Relaxed structures: Sc2Se

In Sc2Se, one Sc atom in 16 was replaced by V, Zr or Ta. All runs used one cell of 24 atoms, in which the atoms and the lattice relaxed.

Sc2Se (P63/mmc), relaxed in r2SCAN:
{"group": "P6_3/mmc", "cell": {"a": 3.594, "c": 12.276}, "sites": [["Sc", "4f", "1/3", "2/3", 0.1048], ["Se", "2b", 0, 0, 0.25]]}

Sc2Se (P63/mmc), relaxed in PBEsol:
{"group": "P6_3/mmc", "cell": {"a": 3.527, "c": 12.208}, "sites": [["Sc", "4f", "1/3", "2/3", 0.6043], ["Se", "2b", 0, 0, 0.25]]}

Sc2Se (P63/mmc), relaxed in HSE06:
{"group": "P6_3/mmc", "cell": {"a": 3.599, "c": 12.233}, "sites": [["Sc", "4f", "1/3", "2/3", 0.605], ["Se", "2b", 0, 0, 0.25]]}

Zr substituting for Sc in Sc2Se (P63/mmc), 1 in 16, relaxed in r2SCAN:
{"group": "P3m1", "cell": {"a": 7.165, "c": 12.291}, "sites": [["Sc", "1a", 0, 0, 0.3941], ["Sc", "1c", "2/3", "1/3", 0.6038], ["Sc", "1c", "2/3", "1/3", 0.8955], ["Sc", "3d", 0.0048, 0.5024, 0.1055], ["Sc", "3d", 0.1633, 0.3267, 0.8972], ["Sc", "3d", 0.1678, 0.3357, 0.6052], ["Sc", "3d", 0.5008, 0.0017, 0.3955], ["Se", "1b", "1/3", "2/3", 0.253], ["Se", "1b", "1/3", "2/3", 0.7522], ["Se", "3d", 0.3331, 0.1665, 0.2486], ["Se", "3d", 0.3345, 0.1672, 0.7494], ["Zr", "1a", 0, 0, 0.097]]}

Zr substituting for Sc in Sc2Se (P63/mmc), 1 in 16, relaxed in PBEsol:
{"group": "P3m1", "cell": {"a": 7.036, "c": 12.213}, "sites": [["Sc", "1a", 0, 0, 0.3951], ["Sc", "1c", "2/3", "1/3", 0.6037], ["Sc", "1c", "2/3", "1/3", 0.8962], ["Sc", "3d", 0.0041, 0.502, 0.105], ["Sc", "3d", 0.1641, 0.3282, 0.8974], ["Sc", "3d", 0.1674, 0.3349, 0.6045], ["Sc", "3d", 0.5006, 0.0012, 0.3958], ["Se", "1b", "1/3", "2/3", 0.2524], ["Se", "1b", "1/3", "2/3", 0.7518], ["Se", "3d", 0.3329, 0.1665, 0.2486], ["Se", "3d", 0.3342, 0.1671, 0.7497], ["Zr", "1a", 0, 0, 0.0976]]}

Ta substituting for Sc in Sc2Se (P63/mmc), 1 in 16, relaxed in r2SCAN:
{"group": "P3m1", "cell": {"a": 7.121, "c": 12.223}, "sites": [["Sc", "1a", 0, 0, 0.3929], ["Sc", "1c", "2/3", "1/3", 0.6032], ["Sc", "1c", "2/3", "1/3", 0.8933], ["Sc", "3d", 0.0059, 0.503, 0.1044], ["Sc", "3d", 0.1608, 0.3215, 0.9032], ["Sc", "3d", 0.1697, 0.3394, 0.6058], ["Sc", "3d", 0.5016, 0.0032, 0.3944], ["Se", "1b", "1/3", "2/3", 0.2529], ["Se", "1b", "1/3", "2/3", 0.7566], ["Se", "3d", 0.3273, 0.1637, 0.2441], ["Se", "3d", 0.3329, 0.1665, 0.7501], ["Ta", "1a", 0, 0, 0.0949]]}

Ta substituting for Sc in Sc2Se (P63/mmc), 1 in 16, relaxed in PBEsol:
{"group": "P3m1", "cell": {"a": 6.998, "c": 12.146}, "sites": [["Sc", "1a", 0, 0, 0.3955], ["Sc", "1c", "2/3", "1/3", 0.6035], ["Sc", "1c", "2/3", "1/3", 0.8945], ["Sc", "3d", 0.0045, 0.5023, 0.1038], ["Sc", "3d", 0.1608, 0.3217, 0.903], ["Sc", "3d", 0.169, 0.3379, 0.6052], ["Sc", "3d", 0.5011, 0.0022, 0.3942], ["Se", "1b", "1/3", "2/3", 0.2517], ["Se", "1b", "1/3", "2/3", 0.7564], ["Se", "3d", 0.3267, 0.1633, 0.2445], ["Se", "3d", 0.3329, 0.1664, 0.7503], ["Ta", "1a", 0, 0, 0.0951]]}

Ta substituting for Sc in Sc2Se (P63/mmc), 1 in 16, relaxed in HSE06 (doubtful: the cells may differ in a second way, such as a distortion that only some of them made, so their differences needn't come from the stated change):
{"group": "P3m1", "cell": {"a": 7.112, "c": 12.216}, "sites": [["Sc", "1a", 0, 0, 0.3842], ["Sc", "1c", "2/3", "1/3", 0.6042], ["Sc", "1c", "2/3", "1/3", 0.8887], ["Sc", "3d", 0.012, 0.506, 0.1047], ["Sc", "3d", 0.1606, 0.3213, 0.9048], ["Sc", "3d", 0.1761, 0.3522, 0.6043], ["Sc", "3d", 0.5008, 0.0016, 0.3983], ["Se", "1b", "1/3", "2/3", 0.2551], ["Se", "1b", "1/3", "2/3", 0.7598], ["Se", "3d", 0.3301, 0.165, 0.7491], ["Se", "3d", 0.3302, 0.1651, 0.2427], ["Ta", "1a", 0, 0, 0.0961]]}
